Cd7S2Se2Te3 (C2/m)

This crystal was derived from Pb7S2Se2Te3 (C2/m; itself made from PbS by substitution) by replacing Pb by Cd.

The geometry is from r2SCAN (VASP, 450 eV cutoff) under symmetry constraints. Values from PBEsol (VASP) and the machine-learned potential PET-OMat-S follow a separate relaxation.

Computing times, on virtual CPUs of a shared Intel Xeon server
Method | k-points | One run
r2SCAN (VASP) | 8×8×4 | 4.6 min on 16 CPUs
PBEsol (VASP) | 8×8×4 | 4.5 min on 6 CPUs
HSE06 (VASP) | 4×4×2 | 31 min on 16 CPUs
PET-OMat-S | n/a | under 1 s on 1 CPU
One run is the wall time to compute the 14-atom cell from scratch, at fixed geometry with those k-points, plus any analysis of its bands, orbitals and charges, which differs between methods.

A machine-learned potential finds that this structure, once disturbed, distorts and gains at least 134 meV per atom. The formation energy's elemental references include the S8 molecule. The density of states is a broadened average over interpolated bands, and can be 20% or more from the value at the Fermi level itself.

data_Cd7S2Se2Te3
_symmetry_space_group_name_H-M 'C2/m'
_symmetry_Int_Tables_number 12
_cell_length_a 18.003
_cell_length_b 4.055
_cell_length_c 10.149
_cell_angle_alpha 90
_cell_angle_beta 112.14
_cell_angle_gamma 90
loop_
_atom_site_label
_atom_site_fract_x
_atom_site_fract_y
_atom_site_fract_z
S1 0.8545 0 0.0635
Se1 0.5633 0 0.202
Te1 0.2828 0 0.3484
Te2 0 0 0.5
Cd1 0 0 0
Cd2 0.7129 0 0.1196
Cd3 0.4258 0 0.2612
Cd4 0.1375 0 0.4107

Method | Formation energy (eV/atom) | Volume per atom (Å³) | Density of states within 0.4 eV of E_F (states/eV per atom)
r2SCAN | −0.527 | 24.51 | 0.18
PBEsol | −0.374 | 23.65 | 0.24
PET-OMat-S | −0.383 | 25.22 | n/a

It has no band gap in r2SCAN.

At 0 K, PET-OMat-S finds it unstable, with imaginary vibration at the zone centre (down to 40i cm⁻¹).